Ag5Li3 (P4/mmm)

Ag5Li3 was modelled from Ag5Cu3 (P4/mmm) by replacing Cu by Li.

Method
r2SCAN: meta-GGA DFT (VASP), gave the structure
PBEsol: plane-wave DFT (VASP), relaxed for itself
PET-MAD-S 1.6: machine-learned potential, relaxed for itself

Computing times, on virtual CPUs of a shared AMD EPYC server
Method | k-points | One run
r2SCAN (VASP) | 13×13×3 | 6.1 min on 4 CPUs
PBEsol (VASP) | 13×13×3 | 2.7 min on 1 CPU
PET-MAD-S 1.6 | n/a | under 1 s on 1 CPU
One run is the wall time to compute the 8-atom cell from scratch, at fixed geometry with those k-points, plus any analysis of its bands, orbitals and charges, which differs between methods.

The density of states is a broadened average over interpolated bands, and can be 20% or more from the value at the Fermi level itself.

Structure
The crystal is tetragonal (P4/mmm). Its primitive cell in JSON:
{"lattice_angstrom": [[2.8962, 0.0, 0.0], [0.0, 2.8962, 0.0], [0.0, 0.0, 16.6909]], "species": ["Li", "Li", "Li", "Ag", "Ag", "Ag", "Ag", "Ag"], "fractional": [[0.0, 0.0, 0.0], [0.5, 0.5, 0.1406], [0.5, 0.5, 0.8594], [0.0, 0.0, 0.5], [0.0, 0.0, 0.252], [0.0, 0.0, 0.748], [0.5, 0.5, 0.3764], [0.5, 0.5, 0.6236]]}

Properties
Method | Formation energy (eV/atom) | Volume per atom (Å³) | Bulk modulus (GPa) | Density of states at E_F (states/eV per atom)
r2SCAN | −0.046 | 17.50 | n/a | 0.32
PBEsol | −0.048 | 16.94 | n/a | 0.33
PET-MAD-S 1.6 | −0.039 | 17.68 | 39 | n/a

It has no band gap in r2SCAN, and the states at the Fermi level are mainly Ag p, Ag d and Ag s. SOGGA11 in the program VASP has no result, as its relaxation didn't settle in 14 steps.

Stability
At 0 K, PET-MAD-S 1.6 finds no imaginary vibration in a supercell of 32 atoms.